Crystal record: NaAgCd4Ga2Se8 (Pm)

NaAgCd4Ga2Se8 was derived from AgCd2GaS4 (Pmn21) by replacing S by Se, then replacing 50% of the Ag by Na in an ordered pattern.

Method
We optimised the atoms and lattice with plane-wave HSE06 in our DFT code, keeping the symmetry. For comparison we relaxed it with r2SCAN (our DFT code) and the machine-learned potential MACE-MPA-0+D3(BJ).

Computing times, on virtual CPUs of a shared AMD EPYC server
Method | k-points | One run
HSE06 (our DFT code) | 2×2×3 | 2.4 min on 2 CPUs
r2SCAN (our DFT code) | 3×3×4 | 96 s on 2 CPUs
LAK (VASP) | 3×3×4 | not given
TASK (GPAW) | 3×3×4 | not given
DSH (our DFT code) | 2×2×2 | 90 s on 2 CPUs
MACE-MPA-0+D3(BJ) | n/a | under 1 s on 1 CPU
One run is the wall time to compute the 16-atom cell from scratch, at fixed geometry with those k-points, plus any analysis of its bands, orbitals and charges, which differs between methods. One run of DSH (our DFT code) leaves out the run for its permittivity. Semilocal runs correct the energies, forces and stresses of HSE06 (our DFT code) for a coarse k-mesh, and a single run's time leaves them out.

The HSE06 k-mesh is coarse, which can put its gap about 0.05 eV off.

Structure
The crystal is monoclinic (Pm). Its primitive cell in POSCAR format:
NaAgCd4Ga2Se8
1.0
8.7108 0 0
0 7.2857 0.018
0 0.0172 6.9696
Se Ga Na Ag Cd
8 2 1 1 4
Direct
0 0.8617 0.4042
0.5 0.1357 0.8843
0 0.2025 0.8491
0.5 0.8193 0.3473
0.2348 0.3227 0.3866
0.2731 0.6707 0.8839
0.7652 0.3227 0.3866
0.7269 0.6707 0.8839
0 0.1803 0.5041
0.5 0.8201 0.9987
0 0.8442 0.9973
0.5 0.1563 0.4992
0.2503 0.6716 0.5027
0.2579 0.3251 0.0044
0.7497 0.6716 0.5027
0.7421 0.3251 0.0044

Properties
Property | HSE06 | r2SCAN | MACE-MPA-0+D3(BJ)
Band gap (eV) | 1.73 | 1.23 | n/a
Formation energy (eV/atom) | −0.770 | −0.763 | −0.612
Volume per atom (Å³) | 27.65 | 27.44 | 27.35
Bulk modulus (GPa) | n/a | n/a | 44

In HSE06 the gap is direct. PBEsol in our DFT code disagrees on the band gap, giving 0.67 eV. BLYP in the program Quantum ESPRESSO disagrees on the band gap, giving 0.68 eV.

Stability
At 0 K, HSE06 finds no imaginary vibration at the zone centre.